Relaxed structures: BaMnCO3F2

In BaMnCO3F2, one O atom in 18 was replaced by H, N or Cl. All runs used one cell of 48 atoms, in which the atoms and the lattice relaxed.

BaMnCO3F2 (P63/m), spin-polarized, relaxed in HSE06:
{"group": "P6_3/m", "cell": {"a": 4.924, "c": 10.005}, "sites": [["Ba", "2b", 0, 0, 0], ["C", "2d", "1/3", "2/3", 0.75], ["F", "4f", "1/3", "2/3", 0.0453], ["Mn", "2c", "1/3", "2/3", 0.25], ["O", "6h", 0.1255, 0.3759, 0.75]]}

H substituting for O in BaMnCO3F2 (P63/m), 1 in 18, spin-polarized, relaxed in HSE06:
48
Lattice="7.1784 4.1526 0 7.312 -4.3835 0 0 0 -10.1851" pbc="T T T"
F 7.214 -1.368 -9.681
F 9.739 2.556 -9.681
F 4.728 2.729 -9.653
O 6.295 -3.361 -7.639
C 5.087 -2.958 -7.639
O 9.453 -1.827 -7.639
O 4.865 -1.688 -7.639
Mn 2.659 -1.545 -7.639
Mn 7.305 -1.311 -7.639
O 11.276 0.388 -7.639
O 3.288 0.573 -7.639
H 1.178 0.676 -7.639
O 8.293 0.67 -7.639
O 6.111 1.047 -7.639
C 2.112 1.216 -7.639
C 7.306 1.498 -7.639
Mn 4.42 2.555 -7.639
O 7.562 2.746 -7.639
F 7.214 -1.368 -5.597
F 9.739 2.556 -5.597
F 4.728 2.729 -5.625
Ba 9.66 -0.183 -5.087
Ba 4.804 -0.06 -5.089
Ba 7.138 4.122 -5.073
F 12.101 1.137 -4.602
F 2.322 1.328 -4.585
F 7.179 1.375 -4.602
O 7.544 -2.746 -2.546
C 12.094 -1.607 -2.546
C 7.257 -1.504 -2.546
C 2.455 -1.445 -2.546
O 10.871 -1.233 -2.546
O 6.035 -1.132 -2.546
O 13.021 -0.733 -2.546
O 3.374 -0.564 -2.546
O 8.18 -0.624 -2.546
Mn 12.065 1.208 -2.546
Mn 2.373 1.349 -2.546
Mn 7.216 1.296 -2.546
O 5.07 1.534 -2.546
O 9.928 1.467 -2.546
O 8.41 3.08 -2.546
F 12.101 1.137 -0.491
F 2.322 1.328 -0.508
F 7.179 1.375 -0.49
Ba 9.66 -0.183 -0.005
Ba 4.804 -0.06 -0.003
Ba 7.138 4.122 -0.019

H substituting for O in BaMnCO3F2 (P63/m), 1 in 18, spin-polarized, relaxed in PBEsol:
48
Lattice="7.1807 4.156 0 7.2667 -4.3045 0 0 0 -9.8863" pbc="T T T"
Ba 9.627 -0.159 -9.851
F 7.173 -1.385 -9.483
F 2.437 -1.361 -9.419
F 4.815 2.689 -9.448
O 6.273 -3.236 -7.415
C 5.016 -2.956 -7.415
O 9.235 -1.753 -7.415
O 4.677 -1.703 -7.415
Mn 2.601 -1.406 -7.415
Mn 7.211 -1.291 -7.415
O 11.295 0.287 -7.415
H 1.319 0.552 -7.415
O 6.266 0.668 -7.415
O 3.414 0.791 -7.415
O 8.478 0.971 -7.415
C 2.174 1.255 -7.415
C 7.288 1.466 -7.415
Mn 4.697 2.514 -7.415
O 7.094 2.732 -7.415
F 2.437 -1.361 -5.41
F 4.815 2.689 -5.382
F 7.173 -1.385 -5.346
Ba 9.627 -0.159 -4.979
Ba 14.413 -0.153 -4.9
Ba 4.816 -0.042 -4.91
F 9.608 -2.894 -4.499
F 11.993 1.225 -4.52
F 7.236 1.366 -4.516
Mn 9.64 -2.926 -2.472
O 7.524 -2.724 -2.472
C 7.221 -1.475 -2.472
C 12.059 -1.524 -2.472
C 2.418 -1.41 -2.472
O 10.823 -1.169 -2.472
O 5.985 -1.116 -2.472
O 8.147 -0.585 -2.472
O 12.974 -0.621 -2.472
O 3.343 -0.518 -2.472
Mn 7.232 1.319 -2.472
Mn 11.997 1.27 -2.472
O 5.113 1.536 -2.472
O 9.895 1.496 -2.472
O 8.365 3.114 -2.472
F 9.608 -2.894 -0.444
F 11.993 1.225 -0.423
F 7.236 1.366 -0.428
Ba 14.413 -0.153 -0.043
Ba 4.816 -0.042 -0.033

H substituting for O in BaMnCO3F2 (P63/m), 1 in 18, spin-polarized, relaxed in r2SCAN:
48
Lattice="7.1851 4.1525 0 7.3 -4.3508 0 0 0 -9.9933" pbc="T T T"
F 7.216 -1.407 -9.527
F 9.692 2.603 -9.527
F 4.76 2.744 -9.495
O 6.271 -3.352 -7.495
C 5.065 -2.933 -7.495
O 9.449 -1.783 -7.495
O 4.853 -1.656 -7.495
Mn 2.643 -1.542 -7.495
Mn 7.29 -1.293 -7.495
O 11.244 0.421 -7.495
O 3.302 0.575 -7.495
H 1.185 0.679 -7.495
O 8.304 0.682 -7.495
O 6.107 1.018 -7.495
C 2.119 1.22 -7.495
C 7.298 1.498 -7.495
Mn 4.437 2.559 -7.495
O 7.53 2.753 -7.495
F 7.216 -1.407 -5.463
F 9.692 2.603 -5.463
F 4.76 2.744 -5.495
Ba 9.655 -0.162 -4.993
Ba 4.804 -0.055 -4.995
Ba 7.162 4.135 -4.976
F 12.078 1.197 -4.547
F 2.36 1.353 -4.525
F 7.198 1.353 -4.547
O 7.536 -2.743 -2.498
C 12.091 -1.569 -2.498
C 7.256 -1.493 -2.498
C 2.443 -1.439 -2.498
O 10.867 -1.185 -2.498
O 6.033 -1.108 -2.498
O 13.027 -0.696 -2.498
O 3.377 -0.564 -2.498
O 8.192 -0.619 -2.498
Mn 12.053 1.238 -2.498
Mn 7.222 1.3 -2.498
Mn 2.386 1.359 -2.498
O 5.072 1.532 -2.498
O 9.911 1.465 -2.498
O 8.403 3.099 -2.498
F 2.36 1.353 -0.471
F 12.078 1.197 -0.45
F 7.198 1.353 -0.45
Ba 9.655 -0.162 -0.003
Ba 4.804 -0.055 -0.002
Ba 7.162 4.135 -0.021

H substituting for O in BaMnCO3F2 (P63/m), 1 in 18, spin-polarized, relaxed in r2SCAN+rVV10:
48
Lattice="7.1578 4.138 0 7.2667 -4.3261 0 0 0 -9.8591" pbc="T T T"
F 7.187 -1.421 -9.422
F 9.634 2.612 -9.422
F 4.754 2.742 -9.389
O 6.237 -3.346 -7.394
C 5.035 -2.918 -7.394
O 9.41 -1.763 -7.394
O 4.833 -1.639 -7.394
Mn 2.624 -1.54 -7.394
Mn 7.251 -1.285 -7.394
O 11.18 0.431 -7.394
O 3.29 0.571 -7.394
H 1.172 0.678 -7.394
O 8.277 0.686 -7.394
O 6.078 0.996 -7.394
C 2.109 1.217 -7.394
C 7.264 1.491 -7.394
Mn 4.426 2.551 -7.394
O 7.48 2.747 -7.394
F 7.187 -1.421 -5.366
F 9.634 2.612 -5.367
F 4.754 2.742 -5.4
Ba 9.616 -0.155 -4.927
Ba 4.784 -0.053 -4.927
Ba 7.144 4.128 -4.91
F 12.021 1.213 -4.509
F 7.176 1.34 -4.509
F 2.366 1.358 -4.484
O 7.498 -2.735 -2.465
C 12.042 -1.551 -2.465
C 7.228 -1.483 -2.465
C 2.431 -1.432 -2.465
O 10.821 -1.158 -2.465
O 6.008 -1.089 -2.465
O 12.983 -0.685 -2.465
O 3.372 -0.566 -2.465
O 8.17 -0.618 -2.465
Mn 12.002 1.244 -2.465
Mn 7.195 1.297 -2.465
Mn 2.382 1.357 -2.465
O 5.048 1.524 -2.465
O 9.86 1.455 -2.465
O 8.368 3.102 -2.465
F 12.021 1.213 -0.421
F 7.176 1.34 -0.421
F 2.366 1.358 -0.446
Ba 9.616 -0.155 -0.003
Ba 4.784 -0.053 -0.002
Ba 7.144 4.128 -0.02

N substituting for O in BaMnCO3F2 (P63/m), 1 in 18, spin-polarized, relaxed in HSE06:
48
Lattice="7.4208 4.3174 0 7.3596 -4.2112 0 0 0 -9.9854" pbc="T T T"
Ba 9.857 0.012 -9.963
Ba 4.988 0.058 -9.933
F 12.341 -1.292 -9.552
F 7.404 -1.44 -9.547
F 2.332 -1.319 -9.387
O 6.054 -3.111 -7.489
O 4.451 -1.568 -7.489
Mn 7.51 -1.578 -7.489
O 9.634 -1.51 -7.489
Mn 12.29 -1.31 -7.489
Mn 2.264 -1.235 -7.489
O 6.626 0.444 -7.489
N 1.564 0.564 -7.489
O 11.361 0.599 -7.489
O 3.799 1.092 -7.489
O 8.716 1.185 -7.489
C 2.548 1.428 -7.489
C 7.455 1.411 -7.489
C 12.234 1.529 -7.489
O 7.053 2.627 -7.489
F 2.332 -1.319 -5.592
F 7.404 -1.44 -5.432
F 12.341 -1.292 -5.426
Ba 9.857 0.012 -5.016
Ba 4.988 0.058 -5.045
Ba 14.721 0.135 -4.975
F 4.84 -2.74 -4.55
F 7.433 1.441 -4.549
F 2.564 1.453 -4.532
Mn 4.862 -2.762 -2.496
O 7.697 -2.623 -2.496
C 7.384 -1.384 -2.496
C 12.305 -1.313 -2.496
O 6.156 -1.033 -2.496
O 11.072 -0.986 -2.496
O 3.368 -0.552 -2.496
O 8.304 -0.499 -2.496
O 13.205 -0.403 -2.496
Mn 2.499 1.433 -2.496
Mn 7.424 1.465 -2.496
O 5.28 1.664 -2.496
O 10.126 1.656 -2.496
C 9.846 2.903 -2.496
O 8.625 3.274 -2.496
F 2.564 1.453 -0.46
F 4.84 -2.74 -0.443
F 7.433 1.441 -0.444
Ba 14.721 0.135 -0.017

N substituting for O in BaMnCO3F2 (P63/m), 1 in 18, spin-polarized, relaxed in PBEsol:
48
Lattice="7.3927 4.302 0 7.2966 -4.1356 0 0 0 -9.7532" pbc="T T T"
Ba 4.955 0.064 -9.701
Ba 9.794 0.09 -9.743
F 7.36 -1.413 -9.355
F 12.249 -1.224 -9.365
F 2.315 -1.294 -9.243
O 6.035 -3.035 -7.315
C 9.817 -2.657 -7.315
Mn 7.538 -1.652 -7.315
O 4.408 -1.487 -7.315
O 9.58 -1.36 -7.315
Mn 2.228 -1.186 -7.315
Mn 12.185 -1.245 -7.315
O 6.635 0.359 -7.315
O 11.306 0.646 -7.315
N 1.483 0.669 -7.315
O 3.767 1.11 -7.315
O 8.696 1.222 -7.315
C 7.417 1.378 -7.315
C 12.172 1.592 -7.315
O 6.953 2.586 -7.315
F 2.315 -1.294 -5.387
F 7.36 -1.413 -5.275
F 12.249 -1.224 -5.265
Ba 4.955 0.064 -4.928
Ba 9.794 0.09 -4.887
Ba 14.626 0.167 -4.849
F 4.813 -2.692 -4.482
F 2.573 1.47 -4.461
F 7.382 1.458 -4.48
Mn 4.834 -2.719 -2.438
O 7.654 -2.59 -2.438
C 7.328 -1.345 -2.438
C 12.217 -1.258 -2.438
O 6.088 -1.002 -2.438
O 10.979 -0.924 -2.438
O 3.339 -0.512 -2.438
O 8.249 -0.445 -2.438
O 13.13 -0.345 -2.438
Mn 2.488 1.44 -2.438
Mn 7.367 1.481 -2.438
O 5.256 1.635 -2.438
O 10.104 1.655 -2.438
C 9.797 2.906 -2.438
O 8.559 3.253 -2.438
F 4.813 -2.692 -0.395
F 2.573 1.47 -0.416
F 7.382 1.458 -0.396
Ba 14.626 0.167 -0.028

N substituting for O in BaMnCO3F2 (P63/m), 1 in 18, spin-polarized, relaxed in r2SCAN:
48
Lattice="7.4161 4.3046 0 7.3373 -4.1686 0 0 0 -9.8516" pbc="T T T"
Ba 4.967 0.051 -9.805
Ba 9.835 0.083 -9.84
F 7.404 -1.425 -9.429
F 12.289 -1.272 -9.444
F 2.356 -1.303 -9.335
O 6.058 -3.073 -7.389
C 9.858 -2.692 -7.389
Mn 7.568 -1.652 -7.389
O 4.458 -1.512 -7.389
O 9.652 -1.397 -7.389
Mn 12.23 -1.279 -7.389
Mn 2.276 -1.187 -7.389
O 6.654 0.367 -7.389
O 11.351 0.64 -7.389
N 1.476 0.685 -7.389
O 3.753 1.074 -7.389
O 8.715 1.209 -7.389
C 7.443 1.378 -7.389
C 12.228 1.568 -7.389
O 6.985 2.583 -7.389
F 2.356 -1.303 -5.442
F 7.404 -1.425 -5.348
F 12.289 -1.272 -5.334
Ba 4.967 0.051 -4.972
Ba 9.835 0.083 -4.937
Ba 14.698 0.132 -4.895
F 4.847 -2.728 -4.51
F 2.551 1.457 -4.491
F 7.41 1.461 -4.508
Mn 4.861 -2.744 -2.463
O 7.665 -2.609 -2.463
C 7.364 -1.363 -2.463
C 12.274 -1.291 -2.463
O 6.133 -1 -2.463
O 11.046 -0.936 -2.463
O 3.37 -0.541 -2.463
O 8.296 -0.482 -2.463
O 13.199 -0.397 -2.463
Mn 2.493 1.44 -2.463
Mn 7.394 1.471 -2.463
O 5.25 1.633 -2.463
O 10.122 1.647 -2.463
C 9.839 2.9 -2.463
O 8.612 3.269 -2.463
F 4.847 -2.728 -0.416
F 2.551 1.457 -0.435
F 7.41 1.461 -0.418
Ba 14.698 0.132 -0.031

N substituting for O in BaMnCO3F2 (P63/m), 1 in 18, spin-polarized, relaxed in r2SCAN+rVV10:
48
Lattice="7.3819 4.2808 0 7.3082 -4.1537 0 0 0 -9.7282" pbc="T T T"
Ba 4.945 0.048 -9.689
Ba 9.792 0.081 -9.72
F 7.369 -1.412 -9.331
F 12.234 -1.278 -9.346
F 2.361 -1.306 -9.239
O 6.038 -3.075 -7.296
C 9.816 -2.69 -7.296
Mn 7.531 -1.641 -7.296
O 4.453 -1.5 -7.296
O 9.615 -1.394 -7.296
Mn 12.176 -1.28 -7.296
Mn 2.279 -1.186 -7.296
O 6.611 0.367 -7.296
O 11.291 0.634 -7.296
N 1.463 0.674 -7.296
O 3.739 1.059 -7.296
O 8.677 1.193 -7.296
C 7.407 1.372 -7.296
C 12.177 1.553 -7.296
O 6.959 2.581 -7.296
F 2.361 -1.306 -5.353
F 7.369 -1.412 -5.262
F 12.234 -1.278 -5.246
Ba 4.945 0.048 -4.904
Ba 9.792 0.081 -4.873
Ba 14.638 0.121 -4.84
F 4.83 -2.725 -4.474
F 2.526 1.446 -4.455
F 7.378 1.456 -4.471
Mn 4.847 -2.739 -2.432
O 7.621 -2.607 -2.432
C 7.331 -1.359 -2.432
C 12.222 -1.296 -2.432
O 6.104 -0.985 -2.432
O 10.997 -0.93 -2.432
O 3.372 -0.54 -2.432
O 8.27 -0.485 -2.432
O 13.155 -0.411 -2.432
Mn 2.475 1.431 -2.432
Mn 7.361 1.465 -2.432
O 5.216 1.611 -2.432
O 10.073 1.63 -2.432
C 9.8 2.884 -2.432
O 8.577 3.263 -2.432
F 4.83 -2.725 -0.39
F 2.526 1.446 -0.409
F 7.378 1.456 -0.393
Ba 14.638 0.121 -0.024

Cl substituting for O in BaMnCO3F2 (P63/m), 1 in 18, spin-polarized, relaxed in HSE06:
48
Lattice="7.8602 4.6079 0 7.5631 -4.0875 0 0 0 -10.1176" pbc="T T T"
Ba 5.332 0.205 -9.993
F 7.887 -1.314 -9.651
F 9.996 2.876 -9.663
F 12.876 -0.533 -9.645
O 6.019 -2.805 -7.588
C 4.805 -2.434 -7.588
Mn 7.863 -1.401 -7.588
O 4.446 -1.212 -7.588
O 10.143 -1.19 -7.588
Mn 13.056 -0.472 -7.588
Cl 1.101 0.342 -7.588
O 6.808 0.439 -7.588
O 8.901 1.11 -7.588
O 11.742 1.267 -7.588
C 7.656 1.403 -7.588
O 4.473 1.725 -7.588
C 3.249 1.859 -7.588
O 7.29 2.613 -7.588
Mn 10.141 2.853 -7.588
F 7.887 -1.314 -5.525
F 12.876 -0.533 -5.531
F 9.996 2.876 -5.514
Ba 5.332 0.205 -5.183
Ba 10.197 0.257 -5.001
Ba 7.712 4.508 -4.816
F 3.081 1.572 -4.556
F 7.584 1.574 -4.568
F 5.219 -2.386 -4.53
Mn 4.952 -2.536 -2.529
O 8.11 -2.489 -2.529
C 7.749 -1.255 -2.529
C 12.74 -0.967 -2.529
O 6.526 -0.91 -2.529
O 11.497 -0.707 -2.529
O 3.248 -0.558 -2.529
O 8.666 -0.35 -2.529
O 13.605 -0.009 -2.529
Mn 2.761 1.53 -2.529
Mn 7.684 1.572 -2.529
O 5.569 1.901 -2.529
O 10.657 1.897 -2.529
C 10.246 3.108 -2.529
O 8.982 3.346 -2.529
F 5.219 -2.386 -0.529
F 3.081 1.572 -0.503
F 7.584 1.574 -0.491
Ba 7.712 4.508 -0.243
Ba 10.197 0.257 -0.058

Cl substituting for O in BaMnCO3F2 (P63/m), 1 in 18, spin-polarized, relaxed in PBEsol:
48
Lattice="7.8302 4.5844 0 7.5093 -4.0239 0 0 0 -9.8065" pbc="T T T"
Ba 5.299 0.229 -9.723
F 7.809 -1.269 -9.396
F 12.761 -0.536 -9.388
F 9.978 2.908 -9.408
O 6.029 -2.828 -7.355
C 4.815 -2.42 -7.355
Mn 7.825 -1.367 -7.355
O 4.483 -1.182 -7.355
O 10.061 -1.164 -7.355
Mn 12.965 -0.468 -7.355
Cl 1.16 0.364 -7.355
O 6.808 0.477 -7.355
O 8.911 1.178 -7.355
O 11.693 1.272 -7.355
C 7.653 1.453 -7.355
O 4.484 1.744 -7.355
C 3.237 1.81 -7.355
O 7.271 2.673 -7.355
Mn 10.151 2.907 -7.355
F 7.809 -1.269 -5.313
F 12.761 -0.536 -5.322
F 9.978 2.908 -5.302
Ba 5.299 0.229 -4.987
Ba 10.131 0.285 -4.858
Ba 7.655 4.478 -4.701
F 3.039 1.572 -4.45
F 7.556 1.613 -4.477
F 5.179 -2.371 -4.437
Mn 4.915 -2.532 -2.452
O 8.034 -2.459 -2.452
C 7.665 -1.218 -2.452
O 6.431 -0.879 -2.452
C 12.653 -0.95 -2.452
O 11.4 -0.695 -2.452
O 3.243 -0.525 -2.452
O 8.588 -0.302 -2.452
O 13.523 0.019 -2.452
Mn 2.693 1.515 -2.452
Mn 7.662 1.613 -2.452
O 5.552 1.849 -2.452
O 10.617 1.89 -2.452
C 10.204 3.113 -2.452
O 8.93 3.353 -2.452
F 5.179 -2.371 -0.466
F 3.039 1.572 -0.453
F 7.556 1.613 -0.427
Ba 7.655 4.478 -0.203
Ba 10.131 0.285 -0.045

Cl substituting for O in BaMnCO3F2 (P63/m), 1 in 18, spin-polarized, relaxed in r2SCAN:
48
Lattice="7.7858 4.5371 0 7.5407 -4.1087 0 0 0 -9.9235" pbc="T T T"
Ba 5.245 0.175 -9.841
F 7.802 -1.341 -9.499
F 12.774 -0.696 -9.495
F 10.004 2.877 -9.51
O 6.035 -2.867 -7.443
C 4.82 -2.471 -7.443
Mn 7.827 -1.417 -7.443
O 4.483 -1.24 -7.443
O 10.113 -1.223 -7.443
Mn 12.981 -0.571 -7.443
Cl 1.141 0.363 -7.443
O 6.767 0.415 -7.443
O 8.87 1.081 -7.443
O 11.666 1.168 -7.443
C 7.618 1.377 -7.443
O 4.451 1.674 -7.443
C 3.221 1.823 -7.443
O 7.258 2.596 -7.443
Mn 10.103 2.823 -7.443
F 7.802 -1.341 -5.386
F 12.774 -0.696 -5.39
F 10.004 2.877 -5.375
Ba 5.245 0.175 -5.044
Ba 10.162 0.223 -4.912
Ba 7.651 4.453 -4.744
F 5.14 -2.479 -4.486
F 2.938 1.536 -4.499
F 7.559 1.558 -4.507
Mn 4.945 -2.598 -2.481
O 8.018 -2.528 -2.481
C 7.674 -1.284 -2.481
C 12.668 -1.068 -2.481
O 6.444 -0.932 -2.481
O 11.424 -0.783 -2.481
O 3.309 -0.565 -2.481
O 8.601 -0.386 -2.481
O 13.552 -0.122 -2.481
Mn 2.68 1.497 -2.481
Mn 7.645 1.548 -2.481
O 5.502 1.81 -2.481
O 10.575 1.82 -2.481
C 10.201 3.05 -2.481
O 8.941 3.327 -2.481
F 5.14 -2.479 -0.475
F 2.938 1.536 -0.463
F 7.559 1.558 -0.454
Ba 7.651 4.453 -0.217
Ba 10.162 0.223 -0.05

Cl substituting for O in BaMnCO3F2 (P63/m), 1 in 18, spin-polarized, relaxed in r2SCAN+rVV10:
48
Lattice="7.6986 4.4711 0 7.4998 -4.1235 0 0 0 -9.7927" pbc="T T T"
Ba 5.161 0.14 -9.729
F 7.724 -1.361 -9.397
F 12.66 -0.812 -9.395
F 9.972 2.857 -9.407
O 6.024 -2.901 -7.345
C 4.813 -2.496 -7.345
Mn 7.772 -1.43 -7.345
O 4.486 -1.262 -7.345
O 10.057 -1.254 -7.345
Mn 12.878 -0.649 -7.345
Cl 1.151 0.372 -7.345
O 6.7 0.387 -7.345
O 8.807 1.038 -7.345
O 11.567 1.085 -7.345
C 7.555 1.342 -7.345
O 4.406 1.611 -7.345
C 3.18 1.79 -7.345
O 7.207 2.565 -7.345
Mn 10.027 2.778 -7.345
F 7.724 -1.361 -5.292
F 12.66 -0.812 -5.294
F 9.972 2.857 -5.282
Ba 5.161 0.14 -4.96
Ba 10.092 0.184 -4.85
Ba 7.574 4.398 -4.692
F 5.073 -2.539 -4.457
F 2.832 1.494 -4.464
F 7.505 1.53 -4.469
Mn 4.923 -2.632 -2.448
O 7.93 -2.553 -2.448
C 7.599 -1.307 -2.448
C 12.568 -1.139 -2.448
O 6.37 -0.948 -2.448
O 11.328 -0.838 -2.448
O 3.339 -0.573 -2.448
O 8.531 -0.416 -2.448
O 13.463 -0.205 -2.448
Mn 2.623 1.466 -2.448
Mn 7.581 1.516 -2.448
O 5.429 1.749 -2.448
O 10.466 1.758 -2.448
C 10.123 2.997 -2.448
O 8.872 3.304 -2.448
F 5.073 -2.539 -0.439
F 2.832 1.494 -0.432
F 7.505 1.53 -0.428
Ba 7.574 4.398 -0.205
Ba 10.092 0.184 -0.047
